Sr2MnAlO6 (P4/mmm)

Sr2MnAlO6 was modelled from Sr2MnFeO6 (P4/mmm; itself made from SrFeO3 by substitution) by replacing Fe by Al.

How was it computed?
Structure relaxed by PBEsol in the program VASP. Relaxed separately: the machine-learned potential SevenNet-l3i5.

Computing times, on virtual CPUs of a shared server
Method | k-points | One run
PBEsol (VASP) | 8×8×4 | 2.7 min on 6 CPUs
SevenNet-l3i5 | n/a | under 1 s on 1 CPU
One run is the wall time to compute the 10-atom cell from scratch, at fixed geometry with those k-points, plus any analysis of its bands, orbitals and charges, which differs between methods.

The density of states is a broadened average over interpolated bands, and can be 20% or more from the value at the Fermi level itself. PBEsol often misses the gap of magnetic compounds like this one. The formation energy's elemental references include antiferromagnetic fcc Mn. The spins were started parallel, and another order may lie lower.

Where are the atoms?
{"space_group": "P4/mmm (No. 123)", "abc_angstrom": [3.772, 3.772, 7.578], "angles": [90, 90, 90], "sites": [["O", "2h", 0.5, 0.5, 0.2581], ["O", "2f", 0, 0.5, 0], ["O", "2e", 0, 0.5, 0.5], ["Mn", "1d", 0.5, 0.5, 0.5], ["Al", "1c", 0.5, 0.5, 0], ["Sr", "2g", 0, 0, 0.2471]]}

What does the calculation predict?
Property | PBEsol | SevenNet-l3i5
Formation energy (eV/atom) | −2.584 | n/a
Spin moment per atom (μB) | 0.23 | n/a
Volume per atom (Å³) | 10.78 | 11.47
Bulk modulus (GPa) | n/a | 140
Density of states at E_F (states/eV per atom) | 0.56 | n/a

It has no band gap in PBEsol, and the states at the Fermi level are mainly O p and Mn d.

What is known of its stability?
At 0 K, SevenNet-l3i5 finds it unstable, with imaginary vibration in a supercell of 40 atoms (down to 71i cm⁻¹).